Computed properties of TaSnS2Te2 (Imm2)

This crystal was modelled from ReSnS2Te2 (Imm2; itself made from ReSTe by substitution) by replacing Re by Ta.

Method
The geometry is from PBEsol (VASP, 450 eV cutoff) under symmetry constraints. Values from the machine-learned potential SevenNet-l3i5 and LAK (VASP) follow a separate relaxation.

Computing times, on virtual CPUs of a shared server
Method | k-points | One run
PBEsol (VASP) | 6×6×6 | 3 min on 4 CPUs
LAK (VASP) | 6×6×6 | 3 min on 16 CPUs
SevenNet-l3i5 | n/a | under 1 s on 1 CPU
One run is the wall time to compute the 12-atom cell from scratch, at fixed geometry with those k-points, plus any analysis of its bands, orbitals and charges, which differs between methods.

The density of states is a broadened average over interpolated bands, and can be 20% or more from the value at the Fermi level itself. The formation energy's elemental references include the S8 molecule.

Structure
Orthorhombic, Imm2 (No. 44), with a = 7.085 Å, b = 8.238 Å, c = 11.569 Å
S 4d (0, 0.216, 0.8843), 4c (0.258, 0, 0.0937)
Sn 4d (0, 0.232, 0.1190)
Te 4d (0, 0.248, 0.3763), 4c (0.202, 0, 0.6372)
Ta 4c (0.233, 0, 0.8896)

Stability
At 0 K, SevenNet-l3i5 finds no imaginary vibration at the zone centre.

Properties
Method | Formation energy (eV/atom) | Volume per atom (Å³) | Bulk modulus (GPa) | Density of states within 0.4 eV of E_F (states/eV per atom)
PBEsol | −0.451 | 28.13 | n/a | 0.45
SevenNet-l3i5 | −0.510 | 33.78 | 8 | n/a
LAK | n/a | 32.53 | n/a | 0.31

It has no band gap in PBEsol, and the states at the Fermi level are mainly Ta d and Te p.